Relaxed structures: AgAlO2

The crystal structure of AgAlO2 was changed from R-3m to I-42d or P63/mmc. The composition was held, and the atoms and the lattice relaxed within each structure's symmetry.

AgAlO2 (R-3m), relaxed in PBEsol+D3(BJ) (GPAW):
{"group": "R-3m", "cell": {"a": 2.865, "c": 18.228}, "sites": [["Ag", "3a", 0, 0, 0], ["Al", "3b", 0, 0, 0.5], ["O", "6c", 0, 0, 0.1139]]}

AgAlO2 (R-3m), relaxed in WC (SIESTA):
{"group": "R-3m", "cell": {"a": 2.894, "c": 18.322}, "sites": [["Ag", "3a", 0, 0, 0], ["Al", "3b", 0, 0, 0.5], ["O", "6c", 0, 0, 0.1145]]}

AgAlO2 (I-42d), relaxed in SCAN+rVV10 (VASP):
{"group": "I-42d", "cell": {"a": 4.954, "c": 8.153}, "sites": [["Ag", "4a", 0, 0, 0], ["Al", "4b", 0, 0, 0.5], ["O", "8d", 0.1442, 0.75, 0.625]]}

AgAlO2 (P63/mmc), relaxed in PBEsol+D3(BJ) (GPAW):
{"group": "P6_3/mmc", "cell": {"a": 2.865, "c": 12.152}, "sites": [["Ag", "2c", "1/3", "2/3", 0.25], ["Al", "2a", 0, 0, 0], ["O", "4f", "1/3", "2/3", 0.0791]]}

AgAlO2 (P63/mmc), relaxed in WC (SIESTA):
{"group": "P6_3/mmc", "cell": {"a": 2.894, "c": 12.217}, "sites": [["Ag", "2c", "1/3", "2/3", 0.25], ["Al", "2a", 0, 0, 0], ["O", "4f", "1/3", "2/3", 0.0782]]}
